Relaxed structures: InAlPAs

Biaxial strain was applied to InAlPAs in the (0001) plane. Positive strain is tensile. Indices refer to the conventional cell of the ordered crystal (P3m1). The atoms and the rest of the lattice relaxed, so that the only stress is the imposed one.

InAlPAs (P3m1), relaxed in PBEsol (VASP):
{"group": "P3m1", "cell": {"a": 4.079, "c": 6.695}, "sites": [["Al", "1a", 0, 0, 0.5061], ["As", "1c", "2/3", "1/3", 0.3887], ["In", "1c", "2/3", "1/3", 0.9953], ["P", "1a", 0, 0, 0.8599]]}

InAlPAs (P3m1), -1.2% biaxial strain in the (0001) plane, relaxed in PBEsol (VASP):
{"group": "P3m1", "cell": {"a": 4.03, "c": 6.737}, "sites": [["Al", "1a", 0, 0, 0.5073], ["As", "1c", "2/3", "1/3", 0.3872], ["In", "1c", "2/3", "1/3", 0.9972], ["P", "1a", 0, 0, 0.8583]]}

InAlPAs (P3m1), +1.2% biaxial strain in the (0001) plane, relaxed in PBEsol (VASP):
{"group": "P3m1", "cell": {"a": 4.127, "c": 6.654}, "sites": [["Al", "1a", 0, 0, 0.505], ["As", "1c", "2/3", "1/3", 0.39], ["In", "1c", "2/3", "1/3", 0.9935], ["P", "1a", 0, 0, 0.8615]]}

InAlPAs (P3m1), +2.4% biaxial strain in the (0001) plane, relaxed in PBEsol (VASP):
{"group": "P3m1", "cell": {"a": 4.176, "c": 6.616}, "sites": [["Al", "1a", 0, 0, 0.504], ["As", "1c", "2/3", "1/3", 0.3913], ["In", "1c", "2/3", "1/3", 0.9918], ["P", "1a", 0, 0, 0.8629]]}

InAlPAs (P3m1), +2.4% biaxial strain in the (0001) plane, other dimensions held, relaxed in PBEsol (VASP):
{"group": "P3m1", "cell": {"a": 4.176, "c": 6.695}, "sites": [["Al", "1a", 0, 0, 0.5052], ["As", "1c", "2/3", "1/3", 0.3903], ["In", "1c", "2/3", "1/3", 0.9926], ["P", "1a", 0, 0, 0.8619]]}
